Relaxed structures: MgAg2Al2

Biaxial strain was applied to MgAg2Al2 in the (001) plane. Positive strain is tensile. Indices refer to the conventional cell of the ordered crystal (C2/m). The atoms and the rest of the lattice relaxed, so that the only stress is the imposed one.

MgAg2Al2 (C2/m), relaxed in PBEsol (our DFT code):
{"group": "C2/m", "cell": {"a": 13.166, "b": 4.438, "c": 3.02, "beta": 102.43}, "sites": [["Ag", "4i", 0.1061, 0.5, 0.6134], ["Al", "4i", 0.2174, 0, 0.719], ["Mg", "2a", 0, 0, 0]]}

MgAg2Al2 (C2/m), relaxed in HSE06 (our DFT code):
{"group": "C2/m", "cell": {"a": 13.228, "b": 4.485, "c": 3.043, "beta": 100.68}, "sites": [["Ag", "4i", 0.1057, 0.5, 0.6306], ["Al", "4i", 0.2182, 0, 0.7232], ["Mg", "2a", 0, 0, 0]]}

MgAg2Al2 (C2/m), +1.2% biaxial strain in the (001) plane, relaxed in r2SCAN (our DFT code):
{"group": "C2/m", "cell": {"a": 13.233, "b": 4.508, "c": 3.001, "beta": 101.33}, "sites": [["Ag", "4i", 0.1058, 0.5, 0.6212], ["Al", "4i", 0.2167, 0, 0.7201], ["Mg", "2a", 0, 0, 0]]}

MgAg2Al2 (C2/m), +1.2% biaxial strain in the (001) plane, relaxed in PBEsol (our DFT code):
{"group": "C2/m", "cell": {"a": 13.115, "b": 4.491, "c": 2.998, "beta": 101.12}, "sites": [["Ag", "4i", 0.106, 0.5, 0.6249], ["Al", "4i", 0.2167, 0, 0.7206], ["Mg", "2a", 0, 0, 0]]}

MgAg2Al2 (C2/m), +1.2% biaxial strain in the (001) plane, relaxed in r2SCAN+SOC (our DFT code):
{"group": "C2/m", "cell": {"a": 13.221, "b": 4.507, "c": 3.001, "beta": 101.24}, "sites": [["Ag", "4i", 0.1058, 0.5, 0.6222], ["Al", "4i", 0.2167, 0, 0.7203], ["Mg", "2a", 0, 0, 0]]}

MgAg2Al2 (C2/m), +1.2% biaxial strain in the (001) plane, relaxed in HSE06 (our DFT code):
{"group": "C2/m", "cell": {"a": 13.21, "b": 4.538, "c": 3.028, "beta": 98.91}, "sites": [["Ag", "4i", 0.1053, 0.5, 0.646], ["Al", "4i", 0.2178, 0, 0.7247], ["Mg", "2a", 0, 0, 0]]}

MgAg2Al2 (C2/m), +1.2% biaxial strain in the (001) plane, relaxed in LDA (SIESTA):
{"group": "C2/m", "cell": {"a": 12.911, "b": 4.452, "c": 2.945, "beta": 100.11}, "sites": [["Ag", "4i", 0.1052, 0.5, 0.6369], ["Al", "4i", 0.2162, 0, 0.7211], ["Mg", "2a", 0, 0, 0]]}

MgAg2Al2 (C2/m), +2.4% biaxial strain in the (001) plane, relaxed in r2SCAN (our DFT code):
{"group": "C2/m", "cell": {"a": 13.135, "b": 4.561, "c": 2.991, "beta": 98.77}, "sites": [["Ag", "4i", 0.1053, 0.5, 0.6448], ["Al", "4i", 0.2165, 0, 0.7238], ["Mg", "2a", 0, 0, 0]]}

MgAg2Al2 (C2/m), +2.4% biaxial strain in the (001) plane, relaxed in PBEsol (our DFT code):
{"group": "C2/m", "cell": {"a": 13.009, "b": 4.544, "c": 2.987, "beta": 98.45}, "sites": [["Ag", "4i", 0.1054, 0.5, 0.6496], ["Al", "4i", 0.2165, 0, 0.7247], ["Mg", "2a", 0, 0, 0]]}

MgAg2Al2 (C2/m), +2.4% biaxial strain in the (001) plane, relaxed in r2SCAN+SOC (our DFT code):
{"group": "C2/m", "cell": {"a": 13.132, "b": 4.561, "c": 2.99, "beta": 98.75}, "sites": [["Ag", "4i", 0.1053, 0.5, 0.6447], ["Al", "4i", 0.2165, 0, 0.7241], ["Mg", "2a", 0, 0, 0]]}

MgAg2Al2 (C2/m), +2.4% biaxial strain in the (001) plane, relaxed in HSE06 (our DFT code):
{"group": "C2/m", "cell": {"a": 13.219, "b": 4.592, "c": 3.013, "beta": 97.28}, "sites": [["Ag", "4i", 0.1047, 0.5, 0.6593], ["Al", "4i", 0.2173, 0, 0.7265], ["Mg", "2a", 0, 0, 0]]}

MgAg2Al2 (C2/m), +2.4% biaxial strain in the (001) plane, relaxed in LDA (SIESTA):
{"group": "C2/m", "cell": {"a": 12.868, "b": 4.504, "c": 2.933, "beta": 97.99}, "sites": [["Ag", "4i", 0.1044, 0.5, 0.6552], ["Al", "4i", 0.2162, 0, 0.7242], ["Mg", "2a", 0, 0, 0]]}

MgAg2Al2 (C2/m), +3.6% biaxial strain in the (001) plane, relaxed in r2SCAN (our DFT code):
{"group": "C2/m", "cell": {"a": 13.145, "b": 4.615, "c": 2.981, "beta": 97.2}, "sites": [["Ag", "4i", 0.1047, 0.5, 0.6575], ["Al", "4i", 0.2165, 0, 0.7262], ["Mg", "2a", 0, 0, 0]]}

MgAg2Al2 (C2/m), +3.6% biaxial strain in the (001) plane, relaxed in PBEsol (our DFT code):
{"group": "C2/m", "cell": {"a": 12.963, "b": 4.598, "c": 2.982, "beta": 96.31}, "sites": [["Ag", "4i", 0.1045, 0.5, 0.6685], ["Al", "4i", 0.2168, 0, 0.7281], ["Mg", "2a", 0, 0, 0]]}

MgAg2Al2 (C2/m), +3.6% biaxial strain in the (001) plane, relaxed in r2SCAN+SOC (our DFT code):
{"group": "C2/m", "cell": {"a": 13.135, "b": 4.614, "c": 2.981, "beta": 97.11}, "sites": [["Ag", "4i", 0.1048, 0.5, 0.658], ["Al", "4i", 0.2166, 0, 0.7266], ["Mg", "2a", 0, 0, 0]]}

MgAg2Al2 (C2/m), +3.6% biaxial strain in the (001) plane, relaxed in HSE06 (our DFT code):
{"group": "C2/m", "cell": {"a": 13.188, "b": 4.646, "c": 3.009, "beta": 95.24}, "sites": [["Ag", "4i", 0.1038, 0.5, 0.6774], ["Al", "4i", 0.2175, 0, 0.7295], ["Mg", "2a", 0, 0, 0]]}

MgAg2Al2 (C2/m), +3.6% biaxial strain in the (001) plane, relaxed in LDA (SIESTA):
{"group": "C2/m", "cell": {"a": 12.87, "b": 4.557, "c": 2.923, "beta": 96.3}, "sites": [["Ag", "4i", 0.1035, 0.5, 0.6676], ["Al", "4i", 0.2165, 0, 0.727], ["Mg", "2a", 0, 0, 0]]}

MgAg2Al2 (C2/m), +3.6% biaxial strain in the (001) plane, other dimensions held, relaxed in r2SCAN (our DFT code):
{"group": "C2/m", "cell": {"a": 13.718, "b": 4.615, "c": 3.028, "beta": 102.63}, "sites": [["Ag", "4i", 0.1059, 0.5, 0.6066], ["Al", "4i", 0.2172, 0, 0.7174], ["Mg", "2a", 0, 0, 0]]}

MgAg2Al2 (C2/m), +3.6% biaxial strain in the (001) plane, other dimensions held, relaxed in PBEsol (our DFT code):
{"group": "C2/m", "cell": {"a": 13.635, "b": 4.598, "c": 3.025, "beta": 102.77}, "sites": [["Ag", "4i", 0.1062, 0.5, 0.6063], ["Al", "4i", 0.2172, 0, 0.7173], ["Mg", "2a", 0, 0, 0]]}
